Relaxed structures: NaGe5

The amount of In in NaGe5 was varied, by putting it in place of one Ge atom (7-fold site) in cells of 24 and 12 atoms. In each cell the atoms and the lattice relaxed.

NaGe5 (P-421m), relaxed in LAK (VASP):
{"group": "P-42_1m", "cell": {"a": 5.722, "c": 8.06}, "sites": [["Ge", "2a", 0, 0, 0], ["Ge", "4e", 0.154, 0.346, 0.1733], ["Ge", "4e", 0.2351, 0.2649, 0.4832], ["Na", "2c", 0, 0.5, 0.7853]]}

In substituting for Ge (7-fold site) in NaGe5 (P-421m), 5% In, relaxed in r2SCAN (VASP):
24
Lattice="0 -0.0214 -7.9647 -7.9376 0 0 -3.9688 8.016 4.0034" pbc="T T T"
Ge -1.984 1.393 -7.197
Na -5.953 1.639 -5.954
Ge -7.855 4.123 -5.853
Ge -4.051 4.123 -5.853
Ge -1.984 1.353 -4.743
Ge -1.984 3.834 -4.093
Ge -5.953 3.816 -3.846
Ge -5.953 1.342 -3.197
Na -5.953 6.356 -2.246
Na -1.984 1.67 -1.983
Ge -8.108 4.172 -2.016
Ge -3.798 4.172 -2.016
Ge -11.142 6.628 -1.971
Ge -8.702 6.628 -1.971
Ge -5.953 1.326 -0.755
In -5.953 3.975 -0.103
Ge -7.928 7.975 0.031
Ge -3.978 7.975 0.031
Ge -1.984 3.889 0.127
Na -9.922 6.361 2.019
Ge -7.17 6.596 2.036
Ge -4.737 6.596 2.036
Ge -7.937 8.012 3.995
Ge -3.969 8.012 3.995

In substituting for Ge (7-fold site) in NaGe5 (P-421m), 5% In, relaxed in PBEsol (GPAW):
24
Lattice="0 -0.0227 -7.9469 -7.9161 0 0 -3.9581 7.9933 3.9958" pbc="T T T"
Ge -1.979 1.41 -7.178
Na -5.937 1.615 -5.952
Ge -7.862 4.081 -5.846
Ge -4.012 4.081 -5.846
Ge -1.979 1.365 -4.727
Ge -1.979 3.842 -4.056
Ge -5.937 3.822 -3.862
Ge -5.937 1.351 -3.198
Na -5.937 6.354 -2.255
Na -1.979 1.626 -1.973
Ge -8.064 4.126 -2.02
Ge -3.81 4.126 -2.02
Ge -11.115 6.589 -1.959
Ge -8.675 6.589 -1.959
Ge -5.937 1.368 -0.756
In -5.937 4.009 -0.076
Ge -7.911 0.006 -0.002
Ge -3.964 0.006 -0.002
Ge -7.903 7.948 0.037
Ge -3.971 7.948 0.037
Ge -1.979 3.905 0.106
Na -9.895 6.363 2.013
Ge -7.154 6.559 2.043
Ge -4.72 6.559 2.043

In substituting for Ge (7-fold site) in NaGe5 (P-421m), 10% In, relaxed in r2SCAN (VASP):
12
Lattice="3.9983 0.0521 3.9946 3.9983 -0.0521 -3.9946 0 8.1238 0.1045" pbc="T T T"
Ge 4.164 4.261 -1.801
Ge 4.769 6.713 -1.838
Ge 1.999 1.337 -0.748
In 1.999 4.015 -0.043
Ge 5.997 3.838 0.089
Ge 0.024 8.108 0.121
Ge 3.975 8.108 0.121
Ge 5.997 1.384 0.791
Na 5.997 6.386 1.666
Na 1.999 1.69 2.018
Ge 3.832 4.313 2.194
Ge 3.227 6.765 2.157

In substituting for Ge (7-fold site) in NaGe5 (P-421m), 10% In, relaxed in PBEsol (GPAW):
12
Lattice="3.9807 0.0263 3.9823 3.9807 -0.0263 -3.9823 0 8.0935 0.0521" pbc="T T T"
Na 5.971 1.639 -1.975
Ge 4.101 4.216 -1.882
Ge 4.747 6.67 -1.908
Ge 1.99 1.353 -0.751
In 1.99 4.01 -0.048
Ge 5.971 3.862 0.119
Ge 0.02 8.071 0.056
Ge 3.961 8.071 0.056
Ge 5.971 1.389 0.779
Na 5.971 6.436 1.743
Ge 3.86 4.243 2.1
Ge 3.214 6.696 2.075

In substituting for Ge (7-fold site) in NaGe5 (P-421m), 10% In, relaxed in LAK (VASP):
12
Lattice="4.0812 0.0838 4.0791 4.0812 -0.0838 -4.0791 0 8.37 0.1678" pbc="T T T"
Ge 4.104 8.28 -3.871
Ge 4.287 4.427 -1.773
Ge 4.862 6.938 -1.786
Ge 2.041 1.363 -0.742
In 2.041 4.11 -0.062
Ge 6.122 3.9 0.076
Ge 4.058 8.364 0.209
Ge 6.122 1.406 0.819
Na 6.122 6.464 1.639
Na 2.041 1.807 2.065
Ge 3.875 4.511 2.306
Ge 3.301 7.021 2.293
